Magnetic moments of CuCr2Se2O10 (C2/m)

The starting structure is that of AgCu2S2O10 (C2/m), with Cu replaced by Cr, S replaced by Se, and Ag replaced by Cu.

VASP relaxed the atoms and the lattice in PBE+U, with PBE PAW potentials (O, Cr_pv, Cu, Se), a 520 eV cutoff, Gaussian smearing of 0.05 eV, U = 3.7 eV on Cr d and 5×5×3 k-points along the computed cell's own vectors. r2SCAN was run once at that geometry, with no U, from the same starting spins. Its potential for Cr has the 3p shell in the core. The spins are collinear and spin–orbit coupling is left out, so no moment has an orbital part. An atom's moment is the part within a sphere round it, so the atoms' moments needn't add up to the cell's. In a test, such moments on V to Ni lay typically 0.2 to 0.4 μB from measured ordered moments. In a test, a search of spin orders like the one below ended with antiparallel spins for three in four known antiferromagnets, and with parallel ones for seven in eight ferromagnets.

Computing times, on virtual CPUs of a shared server
Method | k-points | Work | Runs | Total CPU time
PBE+U (VASP) | 5×5×3 | 1 cell of 15 atoms, relaxed | 4 | 53 min
r2SCAN (VASP) | 5×5×3 | 1 cell of 15 atoms, fixed geometry | 1 | 44 min
A total includes any relaxation, mostly from another method's geometry, and further runs for band edges, spin states, other properties or references, whose cells and meshes can differ.

The atoms moved far, or the cell changed much in shape, as it relaxed. So its bonds may not be those of the starting structure. The PBE+U formation energy is against the pure elements, each relaxed by the same method but with no U on Cr. It includes the fitted corrections of Wang et al. (2021) that the Materials Project uses: −0.687 eV for each O and −1.999 eV for each Cr. In a test on known compounds, such values lay typically 0.05 eV per atom from measured enthalpies, and over 0.18 in one case of ten. It doesn't show whether the crystal is stable against other compounds.

The crystal is monoclinic, C2/m (No. 12), with a = 9.243 Å, b = 6.090 Å, c = 9.253 Å, β = 116.2°. These and the sites are of the conventional cell, and the computed one has 15 atoms.

Element | Site | Position | Spin moment in PBE+U (μB) | Spin moment in r2SCAN (μB)
O | 4i | 0.0832, 0, 0.8849 | −0.01 | 0.00
O | 4i | 0.1590, 0, 0.4298 | 0.00 | 0.00
O | 8j | 0.1995, 0.2308, 0.1971 | −0.02 | −0.01
O | 4i | 0.3776, 0, 0.0733 | −0.23 | −0.14
Cr | 4e | 1/4, 1/4, 0 | 2.74 | 2.60
Cu | 2c | 0, 0, 1/2 | −0.01 | −0.01
Se | 4i | 0.1255, 0, 0.2365 | 0.01 | 0.01

Net spin moment of the 15-atom cell: PBE+U gives 5.00 μB, r2SCAN gives 5.00 μB
Formation energy: PBE+U gives −1.333 eV/atom
Volume: PBE+U gives 15.57 Å³ per atom

In PBE+U the state given has parallel spins, and a gap at the computed k-points. Its spins started with sizes of 4 μB on Cr and 1 μB on Cu. The crystal was first relaxed from a start with parallel spins, and one other pattern of signs was then tried at that geometry. The first state is the one given. The other had antiparallel spins that cancel, and lay 299 meV per atom of Cr above it. An order that wasn't tried may lie lower. The relaxation kept the symmetry of the atoms and their starting spins. Any distortions of under 0.02 Å were then averaged out.